Crystal record: Ni5Zn4Sn (P4/mmm)

This crystal was derived from Ni5Zn4Ge (P4/mmm) by replacing Ge by Sn.

How was it computed?
Structure relaxed by PBE in the program VASP. Relaxed separately: the machine-learned potential PET-OMat-S.

Computing times, on virtual CPUs of a shared server
Method | k-points | One run
PBE (VASP) | 10×10×2 | 2.2 min on 2 CPUs
revTPSS (VASP) | 10×10×2 | 10 min on 2 CPUs
PET-OMat-S | n/a | under 1 s on 1 CPU
One run is the wall time to compute the 10-atom cell from scratch, at fixed geometry with those k-points, plus any analysis of its bands, orbitals and charges, which differs between methods.

The density of states is a broadened average over interpolated bands, and can be 20% or more from the value at the Fermi level itself. The properties listed below are for a state with no moment on Ni.

Where are the atoms?
The crystal is tetragonal (P4/mmm). Its primitive cell in fractional coordinates:
a, b, c = 2.983, 2.983, 14.523 Å; α, β, γ = 90°, 90°, 90°
Ni 0.5 0.5 0.1172
Ni 0.5 0.5 0.3105
Ni 0.5 0.5 0.5
Ni 0.5 0.5 0.6895
Ni 0.5 0.5 0.8828
Zn 0 0 0.2152
Zn 0 0 0.405
Zn 0 0 0.595
Zn 0 0 0.7848
Sn 0 0 0

What does the calculation predict?
Property | PBE | PET-OMat-S
Formation energy (eV/atom) | −0.184 | −0.189
Volume per atom (Å³) | 12.92 | 12.82
Density of states at E_F (states/eV per atom) | 0.53 | n/a

It has no band gap in PBE, and the states at the Fermi level are mainly Ni d.

What is known of its stability?
At 0 K, PET-OMat-S finds almost no stiffness against one strain.